Crystal record: AlVO4 (Cmmm)

The starting structure is that of CrO2 (Pnnm), with Cr replaced by equal parts of Al and V in one ordered arrangement.

Structure relaxed by PBE in the program VASP. Also run on that structure: G0W0@PBE (VASP) and LAK (VASP). Relaxed separately: the machine-learned potential MACE-MPA-0+D3(BJ).

Computing times, on virtual CPUs of a shared server
Method | k-points | One run
PBE (VASP) | 6×9×6 | 49 s on 1 CPU
LAK (VASP) | 6×9×6 | 2.8 min on 1 CPU
HSE06 (VASP) | 3×5×3 | 3.7 min on 2 CPUs
G0W0@PBE (VASP) | 3×4×3 | 12 min on 4 CPUs
MACE-MPA-0+D3(BJ) | n/a | under 1 s on 1 CPU
One run is the wall time to compute the 6-atom cell from scratch, at fixed geometry with those k-points, plus any analysis of its bands, orbitals and charges, which differs between methods.

A machine-learned potential finds that this structure, once disturbed, distorts and gains at least 22 meV per atom. The G0W0@PBE gap is rough, as its k-mesh is coarse.

data_AlVO4
_symmetry_space_group_name_H-M 'Cmmm'
_symmetry_Int_Tables_number 65
_cell_length_a 6.229
_cell_length_b 6.503
_cell_length_c 2.828
_cell_angle_alpha 90
_cell_angle_beta 90
_cell_angle_gamma 90
loop_
_atom_site_label
_atom_site_fract_x
_atom_site_fract_y
_atom_site_fract_z
O1 0 0.1929 0.5
O2 0.3012 0 0
Al1 0 0.5 0.5
V1 0 0 0

Al has 6 O at 1.88 to 2.00 Å; V has 6 O at 1.88 to 1.89 Å.

At 0 K, PBE finds it unstable, with imaginary vibration at the zone centre (down to 395i cm⁻¹).

Property | Method and value
Band gap (eV) | PBE gives 0.22, G0W0@PBE gives 1.38, LAK gives 0.57
Formation energy (eV/atom) | PBE gives −2.519
Volume per atom (Å³) | PBE gives 9.54, MACE-MPA-0+D3(BJ) gives 9.47
Bulk modulus (GPa) | PBE gives 202, MACE-MPA-0+D3(BJ) gives 207
Harmonic-mean electron mass (m_e) | LAK gives 1.001
Harmonic-mean hole mass (m_e) | LAK gives 1.77

The PBE gap is so narrow that the bands may be crossed or inverted.